PtAg3 (R-3m)

The starting structure is a calculated one from the Alexandria database (agm003190323).

Method
We optimised the atoms and lattice with plane-wave r2SCAN in our DFT code, keeping the symmetry. We then ran the hybrid HSE06 (our DFT code) on the result. For comparison we relaxed it with PBEsol (our DFT code) and the machine-learned potential MACE-MPA-0.

Computing times, on virtual CPUs of a shared AMD EPYC server
Method | k-points | One run
r2SCAN (our DFT code) | 14×14×14 | 87 s on 1 CPU
r2SCAN (VASP) | 14×14×14 | not given
PBEsol (our DFT code) | 14×14×14 | 44 s on 1 CPU
mBEEF (VASP) | 14×14×14 | not given
r2SCAN+SOC (our DFT code) | 14×14×14 | 92 s on 2 CPUs
HSE06 (our DFT code) | 13×13×13 | 46 s on 16 CPUs
HISS (our DFT code) | 13×13×13 | 44 s on 16 CPUs
MACE-MPA-0 | n/a | under 1 s on 1 CPU
One run is the wall time to compute the 4-atom cell from scratch, at fixed geometry with those k-points, plus any analysis of its bands, orbitals and charges, which differs between methods.

The Fermi velocity is from interpolated bands, which at times puts it 10 to 20% too low. HSE06 tends to make a metal's bands too wide and its moments too large, so a GGA is often nearer to measurement. The density of states is a broadened average over interpolated bands, and can be 20% or more from the value at the Fermi level itself.

Structure
data_PtAg3
_symmetry_space_group_name_H-M 'R-3m'
_symmetry_Int_Tables_number 166
_cell_length_a 2.831
_cell_length_b 2.831
_cell_length_c 28.588
_cell_angle_alpha 90
_cell_angle_beta 90
_cell_angle_gamma 120
loop_
_atom_site_label
_atom_site_fract_x
_atom_site_fract_y
_atom_site_fract_z
Ag1 0 0 0.5
Ag2 0 0 0.2509
Pt1 0 0 0

Properties
Property | r2SCAN | HSE06 | PBEsol | MACE-MPA-0
Formation energy (eV/atom) | −0.038 | n/a | −0.023 | −0.015
Volume per atom (Å³) | 16.53 | n/a | 16.04 | 17.08
Bulk modulus (GPa) | n/a | n/a | 156 | 117
Density of states at E_F (states/eV per atom) | 0.32 | 0.27 | 0.33 | n/a
Shear modulus (GPa) | n/a | n/a | 50 | 38
Debye temperature from elasticity (K) | n/a | n/a | 256 | 225
Highest phonon at Γ (cm⁻¹) | n/a | n/a | 185 | 154
Mean Fermi velocity (10⁵ m/s) | 10.2 | 11.9 | 9.7 | n/a

It has no band gap in r2SCAN. It has none in HSE06 or HISS either.

Stability
At 0 K, PBEsol finds no imaginary vibration at the zone centre.